Relaxed structures: Cu3SbSe4

In Cu3SbSe4, one Sb atom in 4 was replaced by Nb or Ta. All runs used one cell of 32 atoms, in which the atoms and the lattice relaxed.

Nb substituting for Sb in Cu3SbSe4 (I-42m), 1 in 4, relaxed in r2SCAN:
{"group": "I-4m2", "cell": {"a": 7.99, "c": 22.461}, "sites": [["Cu", "4e", 0, 0, 0.2486], ["Cu", "4f", 0, 0.5, 0.5008], ["Cu", "16j", 0.2484, 0.2491, 0.6243], ["Nb", "2b", 0, 0, 0.5], ["Sb", "2a", 0, 0, 0], ["Sb", "2c", 0, 0.5, 0.25], ["Sb", "2d", 0, 0.5, 0.75], ["Se", "8i", 0, 0.233, 0.6839], ["Se", "8i", 0, 0.2378, 0.1821], ["Se", "8i", 0, 0.2519, 0.4378], ["Se", "8i", 0, 0.2646, 0.9332]]}

Nb substituting for Sb in Cu3SbSe4 (I-42m), 1 in 4, relaxed in PBEsol:
{"group": "I-4m2", "cell": {"a": 7.929, "c": 22.262}, "sites": [["Cu", "4e", 0, 0, 0.2482], ["Cu", "4f", 0, 0.5, 0.5006], ["Cu", "16j", 0.2482, 0.2486, 0.6242], ["Nb", "2b", 0, 0, 0.5], ["Sb", "2a", 0, 0, 0], ["Sb", "2c", 0, 0.5, 0.25], ["Sb", "2d", 0, 0.5, 0.75], ["Se", "8i", 0, 0.2289, 0.6831], ["Se", "8i", 0, 0.2344, 0.1811], ["Se", "8i", 0, 0.2538, 0.4376], ["Se", "8i", 0, 0.2679, 0.9325]]}

Ta substituting for Sb in Cu3SbSe4 (I-42m), 1 in 4, relaxed in r2SCAN:
{"group": "I-4m2", "cell": {"a": 7.991, "c": 22.472}, "sites": [["Cu", "4e", 0, 0, 0.2482], ["Cu", "4f", 0, 0.5, 0.5014], ["Cu", "16j", 0.2479, 0.2498, 0.6245], ["Sb", "2a", 0, 0, 0], ["Sb", "2c", 0, 0.5, 0.25], ["Sb", "2d", 0, 0.5, 0.75], ["Se", "8i", 0, 0.2327, 0.6841], ["Se", "8i", 0, 0.2382, 0.1819], ["Se", "8i", 0, 0.2506, 0.4381], ["Se", "8i", 0, 0.2645, 0.9331], ["Ta", "2b", 0, 0, 0.5]]}

Ta substituting for Sb in Cu3SbSe4 (I-42m), 1 in 4, relaxed in PBEsol:
{"group": "I-4m2", "cell": {"a": 7.928, "c": 22.28}, "sites": [["Cu", "4e", 0, 0, 0.2479], ["Cu", "4f", 0, 0.5, 0.5011], ["Cu", "16j", 0.2478, 0.2491, 0.6244], ["Sb", "2a", 0, 0, 0], ["Sb", "2c", 0, 0.5, 0.25], ["Sb", "2d", 0, 0.5, 0.75], ["Se", "8i", 0, 0.2286, 0.6833], ["Se", "8i", 0, 0.2349, 0.181], ["Se", "8i", 0, 0.2529, 0.4379], ["Se", "8i", 0, 0.2677, 0.9324], ["Ta", "2b", 0, 0, 0.5]]}
